Computed properties of ZrW2B2 (I4/mmm)

ZrW2B2 was built from ZrV2B2 (I4/mmm) by replacing V by W.

Structure relaxed by PBEsol in our DFT code. Relaxed separately: the machine-learned potential SevenNet-0.

Computing times, on virtual CPUs of a shared AMD EPYC server
Method | k-points | One run
PBEsol (our DFT code) | 10×10×10 | 16 s on 1 CPU
r2SCAN (our DFT code) | 10×10×10 | 26 s on 1 CPU
TM (VASP) | 10×10×10 | not given
HSE06 (our DFT code) | 8×8×8 | 31 s on 2 CPUs
SevenNet-0 | n/a | under 1 s on 1 CPU
One run is the wall time to compute the 5-atom cell from scratch, at fixed geometry with those k-points, plus any analysis of its bands, orbitals and charges, which differs between methods.

A machine-learned potential finds that this structure, once disturbed, distorts and gains at least 7 meV per atom. The plasma energy is the unscreened one, from the bands' slopes on the Fermi surface, which was sampled on a fine grid of its own, and not on the k-mesh. It is not the plasmon's energy, which is shifted by transitions between bands. Among metals that have been measured, Drude fits to optical data mostly come within 10% of such values for simple and noble metals. They are up to about 40% lower for transition metals and their compounds, and lower still for strongly correlated ones. The mean over directions is a root mean square. Spin-orbit coupling can matter with W: in tests on metals with 5d elements, it lowered the plasma energy by 5% typically and 17% at most. The product ρλ of resistivity and mean free path follows from the Fermi surface alone, which was sampled on a fine grid of its own, and not on the k-mesh. It assumes one mean free path λ for all electrons, and gives neither ρ nor λ by itself. The smaller it is, the less resistivity a thin film's or wire's surfaces add. As a guide to real films it is rough: among metals that have been measured, fits to resistivity against thickness match it for some, and are larger for most, at times tenfold. The mean over directions is a harmonic one. Spin-orbit coupling can matter with W: in tests on W and Pt, it raised ρλ by 10 to 25%.

Property | PBEsol | SevenNet-0
Formation energy (eV/atom) | −0.356 | −0.357
Volume per atom (Å³) | 12.92 | 13.53
Drude plasma energy (mean over directions), in eV | 5.20 | n/a
Resistivity times mean free path, ρλ (mean over directions), in 10⁻¹⁶ Ω m² | 13.24 | n/a

It has no band gap in PBEsol, and the states at the Fermi level are mainly W d and Zr d. It has none in HSE06 either.

At 0 K, PBEsol finds it unstable against strain.

The crystal is tetragonal (I4/mmm). Its primitive cell in JSON:
{"lattice_angstrom": [[0.0, -3.6046, 0.0], [-3.6046, 0.0, 0.0], [1.8023, -1.8023, -4.9729]], "species": ["B", "B", "W", "W", "Zr"], "fractional": [[0.4113, 0.5887, 0.1773], [0.5887, 0.4113, 0.8227], [0.75, 0.75, 0.5], [0.25, 0.25, 0.5], [0.0, 0.0, 0.0]]}